Relaxed structures: ScGe2BiTe5

In ScGe2BiTe5, every Bi atom was replaced by Ga, In or Sb. Each began in the structure of ScGe2BiTe5, and the atoms and the lattice relaxed within its symmetry.

ScGe2BiTe5 (P3m1), relaxed in optPBE-vdW (VASP):
{"group": "P3m1", "cell": {"a": 4.297, "c": 17.457}, "sites": [["Bi", "1a", 0, 0, 0.3225], ["Ge", "1b", "1/3", "2/3", 0.0992], ["Ge", "1c", "2/3", "1/3", 0.8984], ["Sc", "1a", 0, 0, 0.6854], ["Te", "1a", 0, 0, 0.9916], ["Te", "1b", "1/3", "2/3", 0.4244], ["Te", "1b", "1/3", "2/3", 0.7885], ["Te", "1c", "2/3", "1/3", 0.1917], ["Te", "1c", "2/3", "1/3", 0.5983]]}

ScGe2GaTe5 (P3m1), unstable to distortion according to a learned potential, relaxed in r2SCAN+rVV10 (VASP) (doubtful: two programs disagree under rev-vdW-DF2):
{"group": "P3m1", "cell": {"a": 4.12, "c": 16.914}, "sites": [["Ga", "1a", 0, 0, 0.3254], ["Ge", "1b", "1/3", "2/3", 0.1098], ["Ge", "1c", "2/3", "1/3", 0.9017], ["Sc", "1a", 0, 0, 0.6807], ["Te", "1a", 0, 0, 0.9982], ["Te", "1b", "1/3", "2/3", 0.4019], ["Te", "1b", "1/3", "2/3", 0.7902], ["Te", "1c", "2/3", "1/3", 0.2043], ["Te", "1c", "2/3", "1/3", 0.5878]]}

ScGe2GaTe5 (P3m1), unstable to distortion according to a learned potential, relaxed in optPBE-vdW (VASP):
{"group": "P3m1", "cell": {"a": 4.151, "c": 17.791}, "sites": [["Ga", "1a", 0, 0, 0.3352], ["Ge", "1b", "1/3", "2/3", 0.1169], ["Ge", "1c", "2/3", "1/3", 0.9009], ["Sc", "1a", 0, 0, 0.6786], ["Te", "1a", 0, 0, 0.99], ["Te", "1b", "1/3", "2/3", 0.4096], ["Te", "1b", "1/3", "2/3", 0.7786], ["Te", "1c", "2/3", "1/3", 0.2039], ["Te", "1c", "2/3", "1/3", 0.5862]]}

ScGe2InTe5 (P3m1), relaxed in r2SCAN+rVV10 (VASP):
{"group": "P3m1", "cell": {"a": 4.203, "c": 17.028}, "sites": [["Ge", "1b", "1/3", "2/3", 0.1016], ["Ge", "1c", "2/3", "1/3", 0.9009], ["In", "1a", 0, 0, 0.3195], ["Sc", "1a", 0, 0, 0.6852], ["Te", "1a", 0, 0, 0.9974], ["Te", "1b", "1/3", "2/3", 0.4065], ["Te", "1b", "1/3", "2/3", 0.7946], ["Te", "1c", "2/3", "1/3", 0.1977], ["Te", "1c", "2/3", "1/3", 0.5965]]}

ScGe2InTe5 (P3m1), relaxed in optPBE-vdW (VASP):
{"group": "P3m1", "cell": {"a": 4.269, "c": 17.313}, "sites": [["Ge", "1b", "1/3", "2/3", 0.1029], ["Ge", "1c", "2/3", "1/3", 0.8994], ["In", "1a", 0, 0, 0.3223], ["Sc", "1a", 0, 0, 0.6843], ["Te", "1a", 0, 0, 0.9957], ["Te", "1b", "1/3", "2/3", 0.4094], ["Te", "1b", "1/3", "2/3", 0.7907], ["Te", "1c", "2/3", "1/3", 0.1983], ["Te", "1c", "2/3", "1/3", 0.597]]}

ScGe2SbTe5 (P3m1), relaxed in optPBE-vdW (VASP):
{"group": "P3m1", "cell": {"a": 4.271, "c": 17.322}, "sites": [["Ge", "1b", "1/3", "2/3", 0.1034], ["Ge", "1c", "2/3", "1/3", 0.899], ["Sb", "1a", 0, 0, 0.3233], ["Sc", "1a", 0, 0, 0.683], ["Te", "1a", 0, 0, 0.9927], ["Te", "1b", "1/3", "2/3", 0.4221], ["Te", "1b", "1/3", "2/3", 0.7865], ["Te", "1c", "2/3", "1/3", 0.1964], ["Te", "1c", "2/3", "1/3", 0.5938]]}

ScGe2InTe5 (P3m1), held on the lattice of ScGe2BiTe5, relaxed in r2SCAN+rVV10 (VASP):
{"group": "P3m1", "cell": {"a": 4.231, "c": 17.225}, "sites": [["Ge", "1b", "1/3", "2/3", 0.1005], ["Ge", "1c", "2/3", "1/3", 0.9019], ["In", "1a", 0, 0, 0.3164], ["Sc", "1a", 0, 0, 0.6879], ["Te", "1a", 0, 0, 0.9976], ["Te", "1b", "1/3", "2/3", 0.4022], ["Te", "1b", "1/3", "2/3", 0.7967], ["Te", "1c", "2/3", "1/3", 0.1958], ["Te", "1c", "2/3", "1/3", 0.601]]}

ScGe2InTe5 (P3m1), held on the lattice of ScGe2BiTe5, relaxed in rev-vdW-DF2 (VASP):
{"group": "P3m1", "cell": {"a": 4.24, "c": 17.182}, "sites": [["Ge", "1b", "1/3", "2/3", 0.1026], ["Ge", "1c", "2/3", "1/3", 0.8997], ["In", "1a", 0, 0, 0.3215], ["Sc", "1a", 0, 0, 0.6846], ["Te", "1a", 0, 0, 0.9961], ["Te", "1b", "1/3", "2/3", 0.409], ["Te", "1b", "1/3", "2/3", 0.7915], ["Te", "1c", "2/3", "1/3", 0.1981], ["Te", "1c", "2/3", "1/3", 0.5968]]}

ScGe2InTe5 (P3m1), held on the lattice of ScGe2BiTe5, relaxed in optPBE-vdW (VASP):
{"group": "P3m1", "cell": {"a": 4.297, "c": 17.466}, "sites": [["Ge", "1b", "1/3", "2/3", 0.1019], ["Ge", "1c", "2/3", "1/3", 0.9001], ["In", "1a", 0, 0, 0.3198], ["Sc", "1a", 0, 0, 0.6866], ["Te", "1a", 0, 0, 0.9958], ["Te", "1b", "1/3", "2/3", 0.4058], ["Te", "1b", "1/3", "2/3", 0.7925], ["Te", "1c", "2/3", "1/3", 0.1968], ["Te", "1c", "2/3", "1/3", 0.6008]]}
